Cubic PtAl2O4 from first principles

This crystal was derived from NiAl2O4 (Fd-3m) by replacing Ni by Pt.

We optimised the atoms and lattice with plane-wave r2SCAN in our DFT code, keeping the symmetry. We then ran the hybrid HSE06 (VASP) on the result. For comparison we relaxed it with the machine-learned potential MACE-MPA-0 and GAM (VASP).

Computing times, on virtual CPUs of a shared AMD EPYC server
Method | k-points | One run
r2SCAN (our DFT code) | 7×7×7 | 26 s on 1 CPU
r2SCAN (VASP) | 7×7×7 | not given
GAM (VASP) | 7×7×7 | not given
r2SCAN (our DFT code, second run) | 7×7×7 | 15 s on 1 CPU
HSE06 (VASP) | 6×6×6 | not given
HSE12s (VASP) | 4×4×4 | not given
MACE-MPA-0 | n/a | under 1 s on 1 CPU
One run is the wall time to compute the 14-atom cell from scratch, at fixed geometry with those k-points, plus any analysis of its bands, orbitals and charges, which differs between methods. HSE06 (VASP) takes its exact exchange from every second k-point along each axis.

A machine-learned potential finds that this structure, once disturbed, distorts and gains at least 72 meV per atom. HSE06 tends to make a metal's bands too wide and its moments too large, so a GGA is often nearer to measurement. GAM is a nonseparable gradient functional of the Minnesota family, made for molecules, including those with transition metals. The density of states is a broadened average over interpolated bands, and can be 20% or more from the value at the Fermi level itself.

{"space_group": "Fd-3m (No. 227, origin choice 1)", "abc_angstrom": [8.313, 8.313, 8.313], "angles": [90, 90, 90], "sites": [["O", "32e", 0.104, 0.104, 0.396], ["Al", "16d", 0.125, 0.125, 0.625], ["Pt", "8a", 0, 0, 0]]}

Property | Method and value
Formation energy (eV/atom) | r2SCAN gives −2.037, GAM gives −1.371
Volume per atom (Å³) | r2SCAN gives 10.26, MACE-MPA-0 gives 10.68, GAM gives 10.75
Density of states within 0.4 eV of E_F (states/eV per atom) | r2SCAN gives 0.39, HSE06 gives 0.23, GAM gives 0.52
Highest phonon at Γ (cm⁻¹) | r2SCAN gives 789, MACE-MPA-0 gives 693, GAM gives 718

It has no band gap in r2SCAN, and the states at the Fermi level are mainly Pt d and O p. It has none in HSE06 either. The hybrid HSE06 in our DFT code has no result, as its electronic state failed the program's own checks. The hybrid HSE12s in our DFT code has no result, as its electronic state failed the program's own checks.

At 0 K, r2SCAN finds no imaginary vibration at the zone centre, though PBEsol in our DFT code finds it unstable against strain.